Relaxed structures: CaGe2O5

In CaGe2O5, one Ge atom in 12 (site 2 of 3) was replaced by Ti, Mo or W. All runs used one cell of 48 atoms, in which the atoms and the lattice relaxed.

CaGe2O5 (P-1), relaxed in r2SCAN+rVV10:
{"group": "P-1", "cell": {"a": 5.391, "b": 5.529, "c": 6.851, "alpha": 105.34, "beta": 101.45, "gamma": 107.01}, "sites": [["Ca", "2i", 0.3414, 0.6818, 0.2269], ["Ge", "1a", 0, 0, 0], ["Ge", "1b", 0, 0, 0.5], ["Ge", "2i", 0.3108, 0.6798, 0.74], ["O", "2i", 0.0677, 0.928, 0.2447], ["O", "2i", 0.0739, 0.6828, 0.8818], ["O", "2i", 0.2625, 0.3564, 0.5795], ["O", "2i", 0.3, 0.8856, 0.5867], ["O", "2i", 0.3809, 0.2329, 0.0627]]}

Ti substituting for Ge (site 2 of 3) in CaGe2O5 (P-1), 1 in 12, relaxed in HSE06:
{"group": "P-1", "cell": {"a": 7.682, "b": 7.828, "c": 10.748, "alpha": 106.71, "beta": 98.94, "gamma": 110.93}, "sites": [["Ca", "2i", 0.0889, 0.8525, 0.0927], ["Ca", "2i", 0.2473, 0.4843, 0.5762], ["Ca", "2i", 0.4211, 0.1825, 0.758], ["Ge", "1b", 0, 0, 0.5], ["Ge", "2i", 0.0643, 0.8107, 0.7458], ["Ge", "2i", 0.1669, 0.6688, 0.335], ["Ge", "2i", 0.2636, 0.5163, 0.9156], ["Ge", "2i", 0.3303, 0.3367, 0.1683], ["Ge", "2i", 0.4006, 0.1473, 0.4175], ["O", "2i", 0.014, 0.426, 0.8404], ["O", "2i", 0.0166, 0.7682, 0.4205], ["O", "2i", 0.0254, 0.4326, 0.3674], ["O", "2i", 0.0535, 0.9874, 0.6787], ["O", "2i", 0.0584, 0.1729, 0.1299], ["O", "2i", 0.2711, 0.3436, 0.9877], ["O", "2i", 0.2732, 0.1626, 0.539], ["O", "2i", 0.3106, 0.9046, 0.3022], ["O", "2i", 0.3132, 0.9001, 0.8193], ["O", "2i", 0.3176, 0.5682, 0.2502], ["O", "2i", 0.3492, 0.7646, 0.5106], ["O", "2i", 0.3507, 0.7571, 0.0313], ["O", "2i", 0.3521, 0.11, 0.0885], ["O", "2i", 0.3902, 0.3219, 0.3476], ["O", "2i", 0.395, 0.5008, 0.7962], ["Ti", "1d", 0.5, 0, 0]]}

Ti substituting for Ge (site 2 of 3) in CaGe2O5 (P-1), 1 in 12, relaxed in PBEsol:
{"group": "P-1", "cell": {"a": 7.652, "b": 7.874, "c": 10.652, "alpha": 106.82, "beta": 98.48, "gamma": 110.87}, "sites": [["Ca", "2i", 0.087, 0.8575, 0.0975], ["Ca", "2i", 0.2506, 0.4793, 0.5706], ["Ca", "2i", 0.4182, 0.1874, 0.7643], ["Ge", "1b", 0, 0, 0.5], ["Ge", "2i", 0.0656, 0.8093, 0.7455], ["Ge", "2i", 0.1668, 0.6688, 0.3349], ["Ge", "2i", 0.2625, 0.5179, 0.9157], ["Ge", "2i", 0.3303, 0.337, 0.1685], ["Ge", "2i", 0.4019, 0.1456, 0.4174], ["O", "2i", 0.0097, 0.4234, 0.8433], ["O", "2i", 0.0126, 0.7657, 0.4213], ["O", "2i", 0.0216, 0.4338, 0.3685], ["O", "2i", 0.0461, 0.9894, 0.6828], ["O", "2i", 0.0557, 0.1757, 0.1257], ["O", "2i", 0.2757, 0.1595, 0.5433], ["O", "2i", 0.2787, 0.3416, 0.9835], ["O", "2i", 0.3142, 0.9035, 0.3007], ["O", "2i", 0.3169, 0.9031, 0.8176], ["O", "2i", 0.3217, 0.5709, 0.2496], ["O", "2i", 0.3448, 0.7621, 0.5133], ["O", "2i", 0.3481, 0.7587, 0.0319], ["O", "2i", 0.3503, 0.1089, 0.09], ["O", "2i", 0.3833, 0.3243, 0.3522], ["O", "2i", 0.3924, 0.5032, 0.7917], ["Ti", "1d", 0.5, 0, 0]]}

Ti substituting for Ge (site 2 of 3) in CaGe2O5 (P-1), 1 in 12, relaxed in r2SCAN:
{"group": "P-1", "cell": {"a": 7.656, "b": 7.861, "c": 10.671, "alpha": 106.91, "beta": 98.51, "gamma": 110.87}, "sites": [["Ca", "2i", 0.0866, 0.8563, 0.0966], ["Ca", "2i", 0.2499, 0.4808, 0.5723], ["Ca", "2i", 0.4188, 0.1861, 0.7623], ["Ge", "1b", 0, 0, 0.5], ["Ge", "2i", 0.0654, 0.8091, 0.7453], ["Ge", "2i", 0.1669, 0.6689, 0.335], ["Ge", "2i", 0.2624, 0.5176, 0.9156], ["Ge", "2i", 0.3301, 0.337, 0.1684], ["Ge", "2i", 0.4018, 0.1459, 0.4174], ["O", "2i", 0.0117, 0.425, 0.8418], ["O", "2i", 0.0147, 0.7677, 0.4208], ["O", "2i", 0.0233, 0.4337, 0.3679], ["O", "2i", 0.048, 0.9872, 0.6812], ["O", "2i", 0.0566, 0.1762, 0.1277], ["O", "2i", 0.2744, 0.1595, 0.5413], ["O", "2i", 0.2768, 0.3438, 0.9852], ["O", "2i", 0.3129, 0.9039, 0.3018], ["O", "2i", 0.3153, 0.9003, 0.8172], ["O", "2i", 0.3196, 0.569, 0.2502], ["O", "2i", 0.3469, 0.7638, 0.512], ["O", "2i", 0.3484, 0.7577, 0.0317], ["O", "2i", 0.3499, 0.1098, 0.0891], ["O", "2i", 0.385, 0.322, 0.3503], ["O", "2i", 0.3938, 0.5038, 0.7939], ["Ti", "1d", 0.5, 0, 0]]}

Ti substituting for Ge (site 2 of 3) in CaGe2O5 (P-1), 1 in 12, relaxed in r2SCAN+rVV10:
{"group": "P-1", "cell": {"a": 7.621, "b": 7.859, "c": 10.593, "alpha": 107.04, "beta": 98.26, "gamma": 110.83}, "sites": [["Ca", "2i", 0.0851, 0.8581, 0.0988], ["Ca", "2i", 0.2514, 0.4791, 0.5701], ["Ca", "2i", 0.4173, 0.1881, 0.7647], ["Ge", "1b", 0, 0, 0.5], ["Ge", "2i", 0.0662, 0.8083, 0.7451], ["Ge", "2i", 0.167, 0.669, 0.335], ["Ge", "2i", 0.2617, 0.5185, 0.9157], ["Ge", "2i", 0.3301, 0.3371, 0.1685], ["Ge", "2i", 0.4025, 0.1451, 0.4173], ["O", "2i", 0.0101, 0.4251, 0.8429], ["O", "2i", 0.0134, 0.7673, 0.4208], ["O", "2i", 0.0221, 0.4344, 0.3683], ["O", "2i", 0.0451, 0.9874, 0.6828], ["O", "2i", 0.0556, 0.1781, 0.1263], ["O", "2i", 0.2751, 0.1578, 0.5426], ["O", "2i", 0.2802, 0.3437, 0.9836], ["O", "2i", 0.3141, 0.9032, 0.3013], ["O", "2i", 0.3169, 0.9003, 0.8159], ["O", "2i", 0.3209, 0.5695, 0.2503], ["O", "2i", 0.3453, 0.7638, 0.5131], ["O", "2i", 0.3475, 0.7584, 0.0321], ["O", "2i", 0.3486, 0.1093, 0.0893], ["O", "2i", 0.382, 0.3223, 0.352], ["O", "2i", 0.3931, 0.5056, 0.7924], ["Ti", "1d", 0.5, 0, 0]]}

Mo substituting for Ge (site 2 of 3) in CaGe2O5 (P-1), 1 in 12, spin-polarized, relaxed in HSE06:
{"group": "P-1", "cell": {"a": 7.672, "b": 7.878, "c": 10.728, "alpha": 106.61, "beta": 98.8, "gamma": 110.71}, "sites": [["Ca", "2i", 0.086, 0.8552, 0.0971], ["Ca", "2i", 0.2486, 0.4804, 0.5736], ["Ca", "2i", 0.4225, 0.1878, 0.7607], ["Ge", "1b", 0, 0, 0.5], ["Ge", "2i", 0.0622, 0.8078, 0.7435], ["Ge", "2i", 0.1673, 0.6702, 0.3365], ["Ge", "2i", 0.2613, 0.5145, 0.9151], ["Ge", "2i", 0.3284, 0.3382, 0.1688], ["Ge", "2i", 0.401, 0.147, 0.4179], ["Mo", "1d", 0.5, 0, 0], ["O", "2i", 0.0122, 0.4182, 0.837], ["O", "2i", 0.0172, 0.7694, 0.4232], ["O", "2i", 0.0229, 0.4335, 0.3675], ["O", "2i", 0.0458, 0.9849, 0.679], ["O", "2i", 0.056, 0.1782, 0.1292], ["O", "2i", 0.2737, 0.3426, 0.9865], ["O", "2i", 0.274, 0.1599, 0.5408], ["O", "2i", 0.3125, 0.9058, 0.8157], ["O", "2i", 0.3142, 0.9056, 0.3051], ["O", "2i", 0.3171, 0.568, 0.2505], ["O", "2i", 0.3411, 0.7491, 0.0327], ["O", "2i", 0.3457, 0.1091, 0.0932], ["O", "2i", 0.3482, 0.7595, 0.5106], ["O", "2i", 0.3852, 0.3209, 0.3492], ["O", "2i", 0.3955, 0.5047, 0.796]]}

Mo substituting for Ge (site 2 of 3) in CaGe2O5 (P-1), 1 in 12, spin-polarized, relaxed in PBEsol:
{"group": "P-1", "cell": {"a": 7.643, "b": 7.923, "c": 10.627, "alpha": 106.65, "beta": 98.4, "gamma": 110.59}, "sites": [["Ca", "2i", 0.0841, 0.8597, 0.1013], ["Ca", "2i", 0.2516, 0.4751, 0.5678], ["Ca", "2i", 0.4197, 0.1931, 0.7674], ["Ge", "1b", 0, 0, 0.5], ["Ge", "2i", 0.0629, 0.806, 0.7433], ["Ge", "2i", 0.1676, 0.6706, 0.3365], ["Ge", "2i", 0.2595, 0.516, 0.9147], ["Ge", "2i", 0.3291, 0.3389, 0.1692], ["Ge", "2i", 0.4022, 0.1451, 0.4179], ["Mo", "1d", 0.5, 0, 0], ["O", "2i", 0.0071, 0.4158, 0.8403], ["O", "2i", 0.013, 0.767, 0.4236], ["O", "2i", 0.0195, 0.4349, 0.3685], ["O", "2i", 0.0392, 0.9863, 0.6828], ["O", "2i", 0.0541, 0.1807, 0.1251], ["O", "2i", 0.2763, 0.1564, 0.5449], ["O", "2i", 0.2809, 0.341, 0.9825], ["O", "2i", 0.3156, 0.9099, 0.8151], ["O", "2i", 0.3177, 0.9045, 0.3034], ["O", "2i", 0.3218, 0.571, 0.2505], ["O", "2i", 0.3386, 0.7515, 0.0326], ["O", "2i", 0.344, 0.7574, 0.5136], ["O", "2i", 0.3451, 0.1078, 0.095], ["O", "2i", 0.3787, 0.323, 0.3536], ["O", "2i", 0.3923, 0.5069, 0.7912]]}

Mo substituting for Ge (site 2 of 3) in CaGe2O5 (P-1), 1 in 12, spin-polarized, relaxed in r2SCAN:
{"group": "P-1", "cell": {"a": 7.651, "b": 7.902, "c": 10.663, "alpha": 106.77, "beta": 98.47, "gamma": 110.61}, "sites": [["Ca", "2i", 0.0837, 0.8579, 0.1002], ["Ca", "2i", 0.2509, 0.4779, 0.5706], ["Ca", "2i", 0.4204, 0.1906, 0.7644], ["Ge", "1b", 0, 0, 0.5], ["Ge", "2i", 0.0629, 0.8062, 0.743], ["Ge", "2i", 0.1675, 0.6705, 0.3366], ["Ge", "2i", 0.2601, 0.5156, 0.915], ["Ge", "2i", 0.3284, 0.3386, 0.169], ["Ge", "2i", 0.4019, 0.1458, 0.4179], ["Mo", "1d", 0.5, 0, 0], ["O", "2i", 0.01, 0.4179, 0.8384], ["O", "2i", 0.0154, 0.7688, 0.4232], ["O", "2i", 0.0218, 0.4347, 0.3683], ["O", "2i", 0.0419, 0.9851, 0.6811], ["O", "2i", 0.0545, 0.1809, 0.1273], ["O", "2i", 0.275, 0.1574, 0.5426], ["O", "2i", 0.2781, 0.3424, 0.9843], ["O", "2i", 0.3139, 0.9052, 0.8136], ["O", "2i", 0.3158, 0.9049, 0.3044], ["O", "2i", 0.3193, 0.5691, 0.2508], ["O", "2i", 0.3387, 0.7496, 0.0334], ["O", "2i", 0.3437, 0.1086, 0.0939], ["O", "2i", 0.3464, 0.7595, 0.512], ["O", "2i", 0.3814, 0.3213, 0.3515], ["O", "2i", 0.3944, 0.5073, 0.7941]]}

Mo substituting for Ge (site 2 of 3) in CaGe2O5 (P-1), 1 in 12, spin-polarized, relaxed in r2SCAN+rVV10:
{"group": "P-1", "cell": {"a": 7.619, "b": 7.896, "c": 10.59, "alpha": 106.85, "beta": 98.28, "gamma": 110.57}, "sites": [["Ca", "2i", 0.0823, 0.8592, 0.1018], ["Ca", "2i", 0.2521, 0.4766, 0.5689], ["Ca", "2i", 0.419, 0.1922, 0.7664], ["Ge", "1b", 0, 0, 0.5], ["Ge", "2i", 0.0635, 0.8055, 0.7427], ["Ge", "2i", 0.1676, 0.6705, 0.3366], ["Ge", "2i", 0.2594, 0.5164, 0.9152], ["Ge", "2i", 0.3284, 0.3386, 0.169], ["Ge", "2i", 0.4026, 0.145, 0.4177], ["Mo", "1d", 0.5, 0, 0], ["O", "2i", 0.0085, 0.4183, 0.8396], ["O", "2i", 0.0142, 0.7684, 0.423], ["O", "2i", 0.021, 0.4354, 0.3687], ["O", "2i", 0.04, 0.9853, 0.6824], ["O", "2i", 0.0537, 0.1824, 0.1262], ["O", "2i", 0.2755, 0.156, 0.5436], ["O", "2i", 0.281, 0.3424, 0.983], ["O", "2i", 0.3152, 0.9048, 0.8123], ["O", "2i", 0.3167, 0.9043, 0.3039], ["O", "2i", 0.3207, 0.5696, 0.251], ["O", "2i", 0.3376, 0.7504, 0.0339], ["O", "2i", 0.3425, 0.1081, 0.0941], ["O", "2i", 0.3451, 0.7598, 0.5131], ["O", "2i", 0.3792, 0.3216, 0.3528], ["O", "2i", 0.3938, 0.509, 0.7931]]}

W substituting for Ge (site 2 of 3) in CaGe2O5 (P-1), 1 in 12, spin-polarized, relaxed in HSE06:
{"group": "P-1", "cell": {"a": 7.671, "b": 7.887, "c": 10.72, "alpha": 106.57, "beta": 98.78, "gamma": 110.67}, "sites": [["Ca", "2i", 0.0854, 0.8562, 0.0978], ["Ca", "2i", 0.249, 0.4789, 0.5724], ["Ca", "2i", 0.4228, 0.1891, 0.7616], ["Ge", "1b", 0, 0, 0.5], ["Ge", "2i", 0.0619, 0.807, 0.7432], ["Ge", "2i", 0.1674, 0.6706, 0.3367], ["Ge", "2i", 0.2607, 0.5138, 0.9145], ["Ge", "2i", 0.3282, 0.3383, 0.1692], ["Ge", "2i", 0.4011, 0.1469, 0.4181], ["O", "2i", 0.0115, 0.4166, 0.8366], ["O", "2i", 0.0172, 0.7696, 0.4234], ["O", "2i", 0.0222, 0.4337, 0.3675], ["O", "2i", 0.0445, 0.9841, 0.679], ["O", "2i", 0.0556, 0.1794, 0.129], ["O", "2i", 0.2742, 0.1589, 0.5412], ["O", "2i", 0.2748, 0.3428, 0.9863], ["O", "2i", 0.3122, 0.9074, 0.8161], ["O", "2i", 0.315, 0.9059, 0.3055], ["O", "2i", 0.3171, 0.5681, 0.2506], ["O", "2i", 0.3395, 0.7484, 0.0319], ["O", "2i", 0.345, 0.1093, 0.0948], ["O", "2i", 0.348, 0.7587, 0.5107], ["O", "2i", 0.3837, 0.3212, 0.3503], ["O", "2i", 0.3953, 0.5053, 0.7955], ["W", "1d", 0.5, 0, 0]]}

W substituting for Ge (site 2 of 3) in CaGe2O5 (P-1), 1 in 12, spin-polarized, relaxed in PBEsol:
{"group": "P-1", "cell": {"a": 7.648, "b": 7.938, "c": 10.619, "alpha": 106.57, "beta": 98.37, "gamma": 110.57}, "sites": [["Ca", "2i", 0.0834, 0.8614, 0.1022], ["Ca", "2i", 0.2515, 0.4736, 0.5666], ["Ca", "2i", 0.4193, 0.1938, 0.7677], ["Ge", "1b", 0, 0, 0.5], ["Ge", "2i", 0.0625, 0.8049, 0.7431], ["Ge", "2i", 0.1679, 0.6714, 0.3367], ["Ge", "2i", 0.2582, 0.5147, 0.9137], ["Ge", "2i", 0.3294, 0.3398, 0.1697], ["Ge", "2i", 0.4028, 0.1451, 0.418], ["O", "2i", 0.0056, 0.414, 0.8404], ["O", "2i", 0.0127, 0.7674, 0.4234], ["O", "2i", 0.0189, 0.4353, 0.3683], ["O", "2i", 0.0396, 0.9857, 0.683], ["O", "2i", 0.0544, 0.181, 0.125], ["O", "2i", 0.2763, 0.1556, 0.5449], ["O", "2i", 0.2815, 0.3413, 0.9824], ["O", "2i", 0.3157, 0.9113, 0.8163], ["O", "2i", 0.3184, 0.9052, 0.3032], ["O", "2i", 0.3221, 0.5717, 0.2507], ["O", "2i", 0.339, 0.7518, 0.0306], ["O", "2i", 0.3436, 0.757, 0.5139], ["O", "2i", 0.3457, 0.108, 0.0951], ["O", "2i", 0.3778, 0.3228, 0.354], ["O", "2i", 0.3916, 0.5068, 0.7903], ["W", "1d", 0.5, 0, 0]]}

W substituting for Ge (site 2 of 3) in CaGe2O5 (P-1), 1 in 12, spin-polarized, relaxed in r2SCAN:
{"group": "P-1", "cell": {"a": 7.652, "b": 7.909, "c": 10.653, "alpha": 106.71, "beta": 98.46, "gamma": 110.56}, "sites": [["Ca", "2i", 0.0833, 0.859, 0.1008], ["Ca", "2i", 0.2511, 0.4765, 0.5694], ["Ca", "2i", 0.4206, 0.1917, 0.7653], ["Ge", "1b", 0, 0, 0.5], ["Ge", "2i", 0.0625, 0.8054, 0.7428], ["Ge", "2i", 0.1678, 0.6709, 0.3367], ["Ge", "2i", 0.2592, 0.5149, 0.9144], ["Ge", "2i", 0.3284, 0.3388, 0.1693], ["Ge", "2i", 0.4021, 0.1457, 0.418], ["O", "2i", 0.0091, 0.4164, 0.8382], ["O", "2i", 0.0153, 0.7691, 0.4232], ["O", "2i", 0.0211, 0.435, 0.3682], ["O", "2i", 0.0412, 0.9843, 0.6812], ["O", "2i", 0.0545, 0.1818, 0.1272], ["O", "2i", 0.2751, 0.1565, 0.5429], ["O", "2i", 0.2792, 0.3427, 0.9841], ["O", "2i", 0.3136, 0.9066, 0.8146], ["O", "2i", 0.3166, 0.9053, 0.3046], ["O", "2i", 0.3194, 0.5693, 0.2508], ["O", "2i", 0.3374, 0.7493, 0.0321], ["O", "2i", 0.3435, 0.1086, 0.0951], ["O", "2i", 0.3461, 0.7589, 0.5122], ["O", "2i", 0.3803, 0.3215, 0.3524], ["O", "2i", 0.3939, 0.5077, 0.7935], ["W", "1d", 0.5, 0, 0]]}

W substituting for Ge (site 2 of 3) in CaGe2O5 (P-1), 1 in 12, spin-polarized, relaxed in r2SCAN+rVV10:
{"group": "P-1", "cell": {"a": 7.619, "b": 7.903, "c": 10.578, "alpha": 106.8, "beta": 98.27, "gamma": 110.51}, "sites": [["Ca", "2i", 0.0817, 0.8604, 0.1026], ["Ca", "2i", 0.2524, 0.4753, 0.5678], ["Ca", "2i", 0.4192, 0.1933, 0.7675], ["Ge", "1b", 0, 0, 0.5], ["Ge", "2i", 0.0631, 0.8046, 0.7426], ["Ge", "2i", 0.1679, 0.671, 0.3367], ["Ge", "2i", 0.2585, 0.5159, 0.9146], ["Ge", "2i", 0.3285, 0.3388, 0.1694], ["Ge", "2i", 0.4028, 0.1449, 0.4179], ["O", "2i", 0.0076, 0.4169, 0.8394], ["O", "2i", 0.0141, 0.7687, 0.4231], ["O", "2i", 0.0205, 0.4358, 0.3686], ["O", "2i", 0.0391, 0.9844, 0.6825], ["O", "2i", 0.0537, 0.1835, 0.1261], ["O", "2i", 0.2757, 0.1549, 0.544], ["O", "2i", 0.2821, 0.3428, 0.9828], ["O", "2i", 0.3149, 0.906, 0.8132], ["O", "2i", 0.3174, 0.9046, 0.3041], ["O", "2i", 0.3209, 0.5697, 0.2511], ["O", "2i", 0.3362, 0.7502, 0.0328], ["O", "2i", 0.3422, 0.1081, 0.0954], ["O", "2i", 0.3448, 0.7593, 0.5134], ["O", "2i", 0.378, 0.3217, 0.3537], ["O", "2i", 0.3933, 0.5096, 0.7925], ["W", "1d", 0.5, 0, 0]]}
